Crystal record: TaNb5Mo4Rh2 (I4/mmm)

This crystal was built from Ta3Mo2Rh (P4/mmm) by replacing 83.3% of the Ta by Nb in an ordered pattern.

We optimised the atoms and lattice with plane-wave r2SCAN, keeping the symmetry. For comparison we relaxed it with PBEsol and the machine-learned potential PET-MAD-S 1.6.

Computing times, on virtual CPUs of a shared AMD EPYC server
Method | k-points | One run
r2SCAN | 7×7×7 | 83 s on 1 CPU
PBEsol | 7×7×7 | 45 s on 1 CPU
r2SCAN+SOC | 7×7×7 | 97 s on 2 CPUs
PET-MAD-S 1.6 | n/a | under 1 s on 1 CPU
One run is the wall time to compute the 12-atom cell from scratch, at fixed geometry with those k-points, plus any analysis of its bands, orbitals and charges, which differs between methods.

The density of states is a broadened average over interpolated bands, and can be 20% or more from the value at the Fermi level itself.

Property | Method and value
Formation energy (eV/atom) | r2SCAN gives −0.243, PBEsol gives −0.214, PET-MAD-S 1.6 gives −0.277
Volume per atom (Å³) | r2SCAN gives 16.47, PBEsol gives 16.11, PET-MAD-S 1.6 gives 16.50
Bulk modulus (GPa) | PBEsol gives 235, PET-MAD-S 1.6 gives 182
Density of states within 0.4 eV of E_F (states/eV per atom) | r2SCAN gives 0.66, PBEsol gives 0.72
Shear modulus (GPa) | PBEsol gives 74, PET-MAD-S 1.6 gives 76
Debye temperature from elasticity (K) | PBEsol gives 351, PET-MAD-S 1.6 gives 356

It has no band gap in r2SCAN, and the states at the Fermi level are mainly Nb d and Mo d.

At 0 K, r2SCAN finds no imaginary vibration at the zone centre.

The crystal is tetragonal, I4/mmm (No. 139), with a = 4.554 Å, c = 19.060 Å. Its sites are Mo 8g (0, 1/2, 0.0856); Rh 4d (0, 1/2, 1/4); Nb 2a (0, 0, 0), 4e (0, 0, 0.1653), 4e (0, 0, 0.3352); Ta 2b (0, 0, 1/2).